Computed properties of Na2Ba6TaBiO12 (R-3)

Na2Ba6TaBiO12 was built from NaBa3BiO6 (R-3c) by replacing 50% of the Bi by Sb in an ordered pattern, then replacing Sb by Ta.

Method
Structure relaxed by LDA in the program VASP. Also run on that structure: the hybrid PBE0@PBE (GPAW). Relaxed separately: the machine-learned potential MACE-MPA-0+D3(BJ).

Computing times, on virtual CPUs of a shared server
Method | k-points | One run
LDA (VASP) | 3×3×3 | not given
PBE0@PBE (GPAW) | 2×2×2 | 3.8 min on 8 CPUs
MACE-MPA-0+D3(BJ) | n/a | under 1 s on 1 CPU
One run is the wall time to compute the 22-atom cell from scratch, at fixed geometry with those k-points, plus any analysis of its bands, orbitals and charges, which differs between methods.

Spin-orbit coupling is left out of the properties listed below, though the crystal holds Bi.

Structure
data_Na2Ba6TaBiO12
_symmetry_space_group_name_H-M 'R-3'
_symmetry_Int_Tables_number 148
_cell_length_a 10.233
_cell_length_b 10.233
_cell_length_c 11.912
_cell_angle_alpha 90
_cell_angle_beta 90
_cell_angle_gamma 120
loop_
_atom_site_label
_atom_site_fract_x
_atom_site_fract_y
_atom_site_fract_z
O1 0.1689 0.1483 0.0977
O2 0.1573 0.1759 0.395
Na1 0 0 0.2487
Ba1 0.0173 0.3297 0.0849
Ta1 0 0 0
Bi1 0 0 0.5

Properties
Property | Method and value
Band gap (eV) | LDA gives 2.27, PBE0@PBE gives 4.61
Formation energy (eV/atom) | LDA gives −2.737, MACE-MPA-0+D3(BJ) gives −2.624
Volume per atom (Å³) | LDA gives 16.37, MACE-MPA-0+D3(BJ) gives 17.14
Bulk modulus (GPa) | MACE-MPA-0+D3(BJ) gives 82
Harmonic-mean electron mass (m_e) | LDA gives 0.829

In LDA the gap is indirect; the valence edge is mainly O p; the conduction edge is mainly O p and Bi s. mBJ in the program VASP has no result, as it failed a test of convergence.

Stability
At 0 K, MACE-MPA-0+D3(BJ) finds no imaginary vibration at the zone centre.